Relaxed structures: GaAlN2

Films of GaAlN2 with (11-20) faces were cut to different thicknesses. Each has the bulk's composition, and bare surfaces. Indices refer to the conventional cell of the ordered crystal (R3m). On the cubic axes of the simpler crystal in which Al and Ga aren't told apart, (11-20) is of the type {110}. The in-plane lattice was held at the bulk's, and all atoms relaxed.

The (11-20) surface of GaAlN2 (R3m), 4.7 Å film, relaxed in PBEsol (VASP):
12
Lattice="5.4329 0 0 -1.8127 5.1243 0 0 0 16.1382" pbc="T T F"
N 2.801 1.896 6.435
N -0.875 4.425 6.518
Ga 2.589 0.088 6.648
Al 4.422 2.64 6.68
N 0.032 1.863 8.069
Ga 1.863 2.529 8.069
N 1.906 4.449 8.069
Al -1.764 5.09 8.069
Ga 2.589 0.088 9.49
Al 4.422 2.64 9.458
N -0.875 4.425 9.621
N 2.801 1.896 9.703

The (11-20) surface of GaAlN2 (R3m), 6.3 Å film, relaxed in PBEsol (VASP):
16
Lattice="5.4329 0 0 -1.8127 5.1243 0 0 0 17.7072" pbc="T T F"
N 2.791 1.901 6.437
N -0.87 4.426 6.544
Ga 2.586 0.097 6.699
Al 4.401 2.649 6.73
Ga 1.833 2.54 7.989
Al -1.78 5.108 8.016
N 0.008 1.876 8.066
N 1.89 4.463 8.063
N 2.796 1.901 9.644
N -0.899 4.438 9.641
Al -0.874 2.546 9.692
Ga 0.927 5.103 9.718
Al 5.307 0.087 10.978
Ga 1.68 2.659 11.008
N 0.036 1.863 11.164
N 1.885 4.463 11.27

The (11-20) surface of GaAlN2 (R3m), 7.8 Å film, relaxed in PBEsol (VASP):
20
Lattice="5.4329 0 0 -1.8127 5.1243 0 0 0 19.2763" pbc="T T F"
N 2.784 1.91 6.434
N -0.882 4.431 6.544
Ga 2.571 0.106 6.679
Al 4.396 2.653 6.721
Ga 1.838 2.541 8.012
N 1.884 4.466 8.046
Al -1.782 5.107 8.038
N 0.006 1.878 8.068
N 2.772 1.918 9.638
Al -0.875 2.55 9.638
N -0.925 4.457 9.638
Ga 0.924 5.1 9.638
N 0.006 1.878 11.208
N 1.884 4.466 11.23
Al -1.782 5.107 11.238
Ga 1.838 2.541 11.264
Ga 2.571 0.106 12.597
Al 4.396 2.653 12.555
N -0.882 4.431 12.732
N 2.784 1.91 12.842

The (11-20) surface of GaAlN2 (R3m), 9.4 Å film, relaxed in PBEsol (VASP):
24
Lattice="5.4329 0 0 -1.8127 5.1243 0 0 0 20.8454" pbc="T T F"
N 2.779 1.913 6.431
N -0.885 4.434 6.55
Ga 2.57 0.11 6.682
Al 4.389 2.656 6.726
Ga 1.826 2.548 7.999
N 1.88 4.471 8.047
Al -1.788 5.111 8.038
N -0.002 1.882 8.071
N 2.771 1.918 9.622
N -0.922 4.456 9.642
Al -0.879 2.55 9.656
Ga 0.925 5.103 9.654
N -0.016 1.893 11.204
Ga 1.831 2.541 11.191
N 1.864 4.48 11.223
Al -1.786 5.112 11.19
N 2.786 1.909 12.798
Al -0.881 2.549 12.808
N -0.908 4.444 12.774
Ga 0.92 5.11 12.846
Al 5.296 0.094 14.12
Ga 1.663 2.672 14.163
N 0.022 1.872 14.295
N 1.873 4.475 14.414
